Triclinic PdPtTe10 from first principles

This crystal was built from PtTe5 (C2/m) by replacing 50% of the Pt by Pd in an ordered pattern.

Structure relaxed by r2SCAN in a DFT program. Relaxed separately: the hybrid HSE06, PBEsol and the machine-learned potential PET-OMat-S.

Computing times, on virtual CPUs of a shared AMD EPYC server
Method | k-points | One run
r2SCAN | 8×7×7 | 3.2 min on 6 CPUs
PBEsol | 8×7×7 | 1.9 min on 4 CPUs
r2SCAN+SOC | 8×7×7 | 2 min on 16 CPUs
HSE06 | 8×7×7 | 2.5 min on 16 CPUs
PET-OMat-S | n/a | under 1 s on 1 CPU
One run is the wall time to compute the 12-atom cell from scratch, at fixed geometry with those k-points, plus any analysis of its bands, orbitals and charges, which differs between methods.

HSE06 tends to make a metal's bands too wide and its moments too large, so a GGA is often nearer to measurement. The density of states is a broadened average over interpolated bands, and can be 20% or more from the value at the Fermi level itself. The k-mesh alone changes the proportions of a cell here by 2.2%, so axial ratios and single lattice constants are uncertain by about that much. A review of the runs doubts the density of states from HSE06, as this method may have relaxed the cell to another structure than the given one.

data_PdPtTe10
_symmetry_space_group_name_H-M 'P-1'
_symmetry_Int_Tables_number 2
_cell_length_a 6.66
_cell_length_b 7.386
_cell_length_c 8.243
_cell_angle_alpha 105.11
_cell_angle_beta 105.65
_cell_angle_gamma 104.36
loop_
_atom_site_label
_atom_site_fract_x
_atom_site_fract_y
_atom_site_fract_z
Te1 0.5 0.5 0
Te2 0.5 0.5 0.5
Te3 0.4594 0.1418 0.633
Te4 0.4731 0.1446 0.1387
Te5 0.0086 0.2534 0.8087
Te6 0.0023 0.2528 0.3092
Pd1 0 0 0
Pt1 0 0 0.5

Property | r2SCAN | HSE06 | PBEsol | PET-OMat-S
Formation energy (eV/atom) | −0.127 | −0.152 | −0.154 | −0.153
Volume per atom (Å³) | 29.51 | 29.46 | 27.99 | 29.88
Bulk modulus (GPa) | n/a | n/a | 48 | 37
Density of states within 0.4 eV of E_F (states/eV per atom) | 0.39 | 0.18 | 0.46 | n/a
Shear modulus (GPa) | n/a | n/a | 20 | 13
Debye temperature from elasticity (K) | n/a | n/a | 178 | 144

It has no band gap in r2SCAN, and the states at the Fermi level are mainly Te p. It has none in HSE06 either.

At 0 K, r2SCAN finds no imaginary vibration at the zone centre.